Computed properties of PdSnO2 (R-3m)

The starting structure is that of PdCoO2 (R-3m), with Co replaced by Sn.

Method
VASP relaxed the cell in PBEsol, with PBE PAW potentials (O, Pd, Sn_d), a 520 eV cutoff, Gaussian smearing of 0.1 eV. A copy was also relaxed with the machine-learned potential PET-OMat-S.

Computing times, on virtual CPUs of a shared server
Method | k-points | One run
PBEsol (VASP) | 12×12×12 | 2 min on 1 CPU
r2SCAN (VASP) | 12×12×12 | 9.5 min on 1 CPU
PET-OMat-S | n/a | under 1 s on 1 CPU
One run is the wall time to compute the 4-atom cell from scratch, at fixed geometry with those k-points, plus any analysis of its bands, orbitals and charges, which differs between methods.

A machine-learned potential finds that this structure, once disturbed, distorts and gains at least 92 meV per atom. The density of states is a broadened average over interpolated bands, and can be 20% or more from the value at the Fermi level itself. The Fermi velocity is from interpolated bands, which at times puts it 10 to 20% too low.

Properties
Formation energy (eV/atom): PBEsol gives −0.851
Volume per atom (Å³): PBEsol gives 14.54, PET-OMat-S gives 15.20
Bulk modulus (GPa): PET-OMat-S gives 114
Density of states at E_F (states/eV per atom): PBEsol gives 0.54
Mean Fermi velocity (10⁵ m/s): PBEsol gives 3.1

It has no band gap in PBEsol, and the states at the Fermi level are mainly Pd d.

Stability
At 0 K, PET-OMat-S finds it unstable, with imaginary vibration in a supercell of 16 atoms (down to 46i cm⁻¹).

Structure
The crystal is trigonal (R-3m). Its primitive cell in JSON:
{"lattice_angstrom": [[-3.2829, 0.0, 0.0], [1.6414, -2.843, 0.0], [1.6414, 0.9477, 6.2313]], "species": ["O", "O", "Pd", "Sn"], "fractional": [[0.7797, 0.8899, 0.6696], [0.2203, 0.1101, 0.3304], [0.0, 0.0, 0.0], [0.0, 0.5, 0.5]]}